Magnetic moments of FeHfF7 (P21/m)

The starting structure is that of LuZrF7 (P21), with Lu replaced by Fe, and Zr replaced by Hf.

Method
VASP relaxed the atoms and the lattice in PBE+U, with PBE PAW potentials (F, Fe_pv, Hf_pv), a 520 eV cutoff, Gaussian smearing of 0.05 eV, U = 5.3 eV on Fe d and 4×4×3 k-points along the computed cell's own vectors. r2SCAN was run once at that geometry, with no U, from the same starting spins. The spins are collinear and spin–orbit coupling is left out, so no moment has an orbital part. An atom's moment is the part within a sphere round it, so the atoms' moments needn't add up to the cell's. In a test, such moments on V to Ni lay typically 0.2 to 0.4 μB from measured ordered moments. In a test, a search of spin orders like the one below ended with antiparallel spins for three in four known antiferromagnets, and with parallel ones for seven in eight ferromagnets.

Computing times, on virtual CPUs of a shared server
Method | k-points | Work | Runs | Total CPU time
PBE+U (VASP) | 4×4×3 | 1 cell of 18 atoms, relaxed | 6 | 2.9 h
r2SCAN (VASP) | 4×4×3 | 1 cell of 18 atoms, fixed geometry | 1 | 92 min
A total includes any relaxation, mostly from another method's geometry, and further runs for band edges, spin states, other properties or references, whose cells and meshes can differ.

The atoms moved far, or the cell changed much in shape, as it relaxed. So its bonds may not be those of the starting structure. The PBE+U formation energy is against the pure elements, each relaxed by the same method but with no U on Fe. It includes the fitted corrections of Wang et al. (2021) that the Materials Project uses: −0.462 eV for each F and −2.256 eV for each Fe. In a test on known compounds, such values lay typically 0.05 eV per atom from measured enthalpies, and over 0.18 in one case of ten. It doesn't show whether the crystal is stable against other compounds.

Structure
The crystal is monoclinic (P21/m). Its 18-atom cell in POSCAR format:
FeHfF7
1.0
5.4401 0 0.1492
0 5.4995 0
-1.4732 0 8.6677
F Fe Hf
14 2 2
Direct
0.6097 0.7693 0.4981
0.3903 0.2693 0.5019
0.081 0.0095 0.261
0.919 0.5095 0.739
0.081 0.5291 0.261
0.919 0.0291 0.739
0.5488 0.5275 0.2359
0.4512 0.0275 0.7641
0.2107 0.7693 0.9806
0.7893 0.2693 0.0194
0.1549 0.7693 0.524
0.8451 0.2693 0.476
0.5488 0.0111 0.2359
0.4512 0.5111 0.7641
0.3469 0.7693 0.343
0.6531 0.2693 0.657
0.1852 0.7693 0.7613
0.8148 0.2693 0.2387

Spin moments in μB, in the same order of atoms:
PBE+U: 0.18 −0.18 0.05 −0.05 0.05 −0.05 0.05 −0.05 0.00 0.00 0.06 −0.06 0.05 −0.05 4.42 −4.42 −0.02 0.02
r2SCAN: 0.23 −0.23 0.06 −0.06 0.06 −0.06 0.06 −0.06 0.00 0.00 0.08 −0.08 0.06 −0.06 4.28 −4.28 −0.02 0.02

Results
Property | Method and value
Net spin moment of the 18-atom cell | PBE+U gives 0.00 μB, r2SCAN gives 0.00 μB
Formation energy | PBE+U gives −3.414 eV/atom
Volume | PBE+U gives 14.47 Å³ per atom

In PBE+U the state given has antiparallel spins that cancel, and a gap at the computed k-points. Its spins started with sizes of 5 μB on Fe. The crystal was first relaxed from a start with parallel spins, and one other pattern of signs was then tried at that geometry. That lay 1 meV per atom of Fe below the first state, so it was relaxed in its turn and is the one given. The first had parallel spins, with a net moment of 10.00 μB for this cell. So small a difference leaves the true order open. The relaxation kept the symmetry of the atoms and their starting spins. Any distortions of under 0.02 Å were then averaged out. The crystal started in the space group P21 and ended in P21/m. That change may belong to this one state at 0 K, and need not be seen in a sample.